Computed properties of LiBeZrAu (F-43m)

LiBeZrAu was built from LiMgZrAu (F-43m) by replacing Mg by Be.

Structure relaxed by r2SCAN in the program VASP. Relaxed separately: PBEsol (Quantum ESPRESSO).

Computing times, on virtual CPUs of a shared Intel Xeon server
Method | k-points | One run
r2SCAN (VASP) | 8×8×8 | not given
PBEsol (Quantum ESPRESSO) | 8×8×8 | 49 s on 1 CPU
revTPSS (VASP) | 8×8×8 | not given
SCAN+rVV10 (VASP) | 8×8×8 | not given
HSE06 (Quantum ESPRESSO) | 5×5×5 | 12 min on 4 CPUs
r2SCANh (VASP) | 5×5×5 | not given
G0W0@PBEsol (VASP) | 6×6×6 | not given
evGW0@PBEsol (VASP) | 4×4×4 | not given
One run is the wall time to compute the 4-atom cell from scratch, at fixed geometry with those k-points, plus any analysis of its bands, orbitals and charges, which differs between methods.

A mobility here is the drift mobility that phonons alone allow, with no impurities, defects or alloy disorder; a Hall mobility can be 0.6 to 2 times that. It is from the Boltzmann equation at the r2SCAN geometry, with bands fitted to a separate HSE06 run and spin–orbit coupling added. The phonons and couplings are PBEsol's, as the program for them takes no meta-GGA. The phonons are adjusted to match the speeds of sound and zone-centre vibrations of r2SCAN (VASP), and PBEsol's permittivity is lowered by a rule tuned to measured ones. In tests with r2SCAN the mobility was 0.7 to 1.2 times the highest measured one for the purest crystals (Si, Ge, GaAs and InP). Across 33 crystals this ratio was typically 1.3, as it was with PBEsol, and between 0.8 and 5 in four cases out of five. A change of under about 10% can be numerical. For holes, two kinds of valley lie so close in energy that HSE06's usual error could change the mobility greatly.

The crystal is cubic, F-43m (No. 216), with a = 6.252 Å. Its sites are Li 4a (0, 0, 0); Be 4c (1/4, 1/4, 1/4); Zr 4d (1/4, 1/4, 3/4); Au 4b (0, 0, 1/2).

At 0 K, r2SCAN finds no imaginary vibration at the zone centre.

Method | Band gap (eV) | Formation energy (eV/atom) | Volume per atom (Å³) | Electron mobility at 300 K (mean over directions), in cm²/(V s)
r2SCAN | 1.09 | −0.310 | 15.28 | 75
PBEsol | 0.91 | −0.281 | 14.98 | n/a

In r2SCAN the conduction edge is mainly Zr d and Au d. The self-consistent evGW0@PBEsol in the program VASP gives a band gap of 1.16 eV. SCAN+rVV10 in the program VASP disagrees on the formation energy, giving −0.477 eV/atom. The hybrid r2SCANh in the program VASP disagrees on the band gap, giving 1.44 eV.